Relaxed structures: Pt4AgZn5

Films of Pt4AgZn5 were cut with (110) or (101) faces. Each has the bulk's composition, and bare surfaces. Indices refer to the conventional cell of the ordered crystal (P4/mmm). On the tetragonal axes of the simpler crystal in which Ag and Pt aren't told apart, (110) is of the type {110} and (101) is of the type {501}. The in-plane lattice was held at the bulk's, and all atoms relaxed.

Pt4AgZn5 (P4/mmm), relaxed in PBEsol:
{"group": "P4/mmm", "cell": {"a": 2.836, "c": 17.686}, "sites": [["Ag", "1a", 0, 0, 0], ["Pt", "2g", 0, 0, 0.205], ["Pt", "2g", 0, 0, 0.4019], ["Zn", "1d", 0.5, 0.5, 0.5], ["Zn", "2h", 0.5, 0.5, 0.1089], ["Zn", "2h", 0.5, 0.5, 0.3043]]}

The (110) surface of Pt4AgZn5 (P4/mmm), 8.0 Å film, relaxed in r2SCAN:
40
Lattice="17.7291 0 0 0 4.0387 0 0 0 19.0146" pbc="T T F"
Zn 2.027 0 6.422
Zn 5.412 0 6.391
Zn 8.865 0 6.376
Zn 12.317 0 6.391
Zn 15.702 0 6.422
Ag 0 2.019 6.504
Pt 3.658 2.019 6.588
Pt 7.145 2.019 6.572
Pt 10.584 2.019 6.572
Pt 14.071 2.019 6.588
Ag 0 0 8.49
Pt 3.67 0 8.532
Pt 7.132 0 8.504
Pt 10.597 0 8.504
Pt 14.059 0 8.532
Zn 1.937 2.019 8.491
Zn 5.418 2.019 8.491
Zn 8.865 2.019 8.505
Zn 12.311 2.019 8.491
Zn 15.792 2.019 8.491
Zn 1.937 0 10.523
Zn 5.418 0 10.524
Zn 8.865 0 10.51
Zn 12.311 0 10.524
Zn 15.792 0 10.523
Ag 0 2.019 10.525
Pt 3.67 2.019 10.483
Pt 7.132 2.019 10.511
Pt 10.597 2.019 10.511
Pt 14.059 2.019 10.483
Pt 3.658 0 12.427
Pt 7.145 0 12.442
Pt 10.584 0 12.442
Pt 14.071 0 12.427
Ag 0 0 12.511
Zn 2.027 2.019 12.593
Zn 5.412 2.019 12.624
Zn 8.865 2.019 12.639
Zn 12.317 2.019 12.624
Zn 15.702 2.019 12.593

The (110) surface of Pt4AgZn5 (P4/mmm), 8.0 Å film, relaxed in PBEsol:
40
Lattice="17.687 0 0 0 4.0104 0 0 0 19.0146" pbc="T T F"
Zn 1.994 0 6.445
Zn 5.392 0 6.403
Zn 8.843 0 6.388
Zn 12.295 0 6.403
Zn 15.693 0 6.445
Ag 0 2.005 6.534
Pt 3.645 2.005 6.607
Pt 7.124 2.005 6.589
Pt 10.563 2.005 6.589
Pt 14.042 2.005 6.607
Ag 0 0 8.502
Pt 3.654 0 8.535
Pt 7.114 0 8.507
Pt 10.573 0 8.507
Pt 14.033 0 8.535
Zn 1.916 2.005 8.5
Zn 5.4 2.005 8.502
Zn 8.843 2.005 8.512
Zn 12.287 2.005 8.502
Zn 15.771 2.005 8.5
Zn 1.916 0 10.514
Zn 5.4 0 10.513
Zn 8.843 0 10.503
Zn 12.287 0 10.513
Zn 15.771 0 10.514
Ag 0 2.005 10.513
Pt 3.654 2.005 10.48
Pt 7.114 2.005 10.507
Pt 10.573 2.005 10.507
Pt 14.033 2.005 10.48
Pt 3.645 0 12.407
Pt 7.124 0 12.426
Pt 10.563 0 12.426
Pt 14.042 0 12.407
Ag 0 0 12.48
Zn 1.994 2.005 12.57
Zn 5.392 2.005 12.612
Zn 8.843 2.005 12.626
Zn 12.295 2.005 12.612
Zn 15.693 2.005 12.57

The (101) surface of Pt4AgZn5 (P4/mmm), 8.4 Å film, relaxed in r2SCAN:
30
Lattice="17.9576 0 0 0 2.8558 0 0 0 20.8494" pbc="T T F"
Pt 10.274 0 6.617
Ag 16.991 0 6.734
Zn 1.263 1.428 6.909
Pt 14.184 0 7.01
Zn 4.929 1.428 7.313
Zn 8.383 1.428 7.568
Zn 12.101 1.428 7.703
Pt 2.963 0 8.217
Zn 15.512 1.428 8.626
Pt 6.551 0 8.705
Pt 10.029 0 9.303
Pt 13.291 0 9.64
Zn 1.305 1.428 9.657
Zn 4.63 1.428 9.959
Ag 17.059 0 10.425
Zn 8.08 1.428 10.425
Zn 11.53 1.428 10.89
Pt 2.869 0 11.209
Zn 14.855 1.428 11.192
Pt 6.131 0 11.547
Pt 9.609 0 12.144
Zn 0.648 1.428 12.224
Pt 13.198 0 12.633
Zn 4.059 1.428 13.146
Zn 7.778 1.428 13.281
Zn 11.232 1.428 13.537
Pt 1.976 0 13.84
Zn 14.897 1.428 13.94
Ag 17.127 0 14.115
Pt 5.887 0 14.232

The (101) surface of Pt4AgZn5 (P4/mmm), 8.4 Å film, relaxed in PBEsol:
30
Lattice="17.9129 0 0 0 2.8358 0 0 0 20.8494" pbc="T T F"
Pt 10.277 0 6.64
Ag 16.924 0 6.874
Zn 1.237 1.418 6.916
Pt 14.108 0 7.068
Zn 4.933 1.418 7.301
Zn 8.385 1.418 7.582
Zn 12.047 1.418 7.82
Pt 2.965 0 8.209
Pt 6.547 0 8.714
Zn 15.451 1.418 8.677
Pt 10.028 0 9.318
Zn 1.247 1.418 9.594
Pt 13.301 0 9.71
Zn 4.611 1.418 9.927
Ag 17.016 0 10.425
Zn 8.06 1.418 10.425
Zn 11.509 1.418 10.923
Pt 2.819 0 11.14
Zn 14.873 1.418 11.256
Pt 6.092 0 11.532
Pt 9.573 0 12.135
Zn 0.669 1.418 12.173
Pt 13.155 0 12.64
Zn 4.073 1.418 13.03
Zn 7.735 1.418 13.267
Zn 11.187 1.418 13.548
Pt 2.012 0 13.781
Zn 14.883 1.418 13.934
Ag 17.109 0 13.976
Pt 5.843 0 14.209
